Monoclinic Mo3VSe5Te3 from first principles

The starting structure is that of MoSe2 (P6_3/mmc), with 1/4 of the Mo replaced by V and 3/8 of the Se replaced by Te in one ordered arrangement.

Method
VASP relaxed the cell in r2SCAN+D3(BJ), with PBE PAW potentials (V_sv, Se, Mo_sv, Te), a 500 eV cutoff, Gaussian smearing of 0.1 eV. A copy was also relaxed with rev-vdW-DF2 (VASP).

Computing times, on virtual CPUs of a shared Intel Xeon server
Method | k-points | One run
r2SCAN+D3(BJ) (VASP) | 5×9×2 | not given
r2SCAN+D3(BJ) (GPAW) | 5×9×2 | 4.1 min on 8 CPUs
rev-vdW-DF2 (VASP) | 5×9×2 | not given
LAK (VASP) | 5×9×2 | not given
r2SCAN-L (VASP) | 5×9×2 | not given
PBEsol+DMFT (w2dynamics) | 10×6×4 | not given
One run is the wall time to compute the 12-atom cell from scratch, at fixed geometry with those k-points, plus any analysis of its bands, orbitals and charges, which differs between methods. DMFT's k-points and times are for primitive cells, which can have fewer atoms, and one run covers its bands and all the iterations of its loop.

The density of states is a broadened average over interpolated bands, and can be 20% or more from the value at the Fermi level itself.

Properties
Property | r2SCAN+D3(BJ) | rev-vdW-DF2
Formation energy (eV/atom) | −0.570 | −0.510
Volume per atom (Å³) | 22.31 | 22.27
Density of states within 0.4 eV of E_F (states/eV per atom) | 0.40 | 0.47

It has no band gap in r2SCAN+D3(BJ), and the states at the Fermi level are mainly Mo d and V d. Dynamical mean-field theory (PBEsol+DMFT in w2dynamics; U = 3.2 eV and J = 0.53 eV on Mo d; U = 4.9 eV and J = 0.64 eV on V d; a static U of 3 eV on Se p and 2 eV on Te p) describes the paramagnet at 600 K. Such results depend on U and J, and some true Mott insulators stay metals. The paramagnet is a Fermi liquid. It has a mass enhancement of 1.3 and no large unscreened d moment.

Structure
data_Mo3VSe5Te3
_symmetry_space_group_name_H-M 'Pm'
_symmetry_Int_Tables_number 6
_cell_length_a 5.874
_cell_length_b 3.394
_cell_length_c 13.429
_cell_angle_alpha 90
_cell_angle_beta 90.35
_cell_angle_gamma 90
loop_
_atom_site_label
_atom_site_fract_x
_atom_site_fract_y
_atom_site_fract_z
V1 0.6662 0.5 0.7407
Se1 0.3519 0.5 0.8624
Se2 0.3487 0.5 0.6194
Se3 0.1525 0 0.136
Se4 0.6559 0.5 0.3746
Se5 0.8382 0 0.63
Mo1 0.1915 0 0.7405
Mo2 0.321 0.5 0.2557
Mo3 0.8211 0 0.2553
Te1 0.1557 0 0.3948
Te2 0.8455 0 0.8746
Te3 0.6516 0.5 0.1159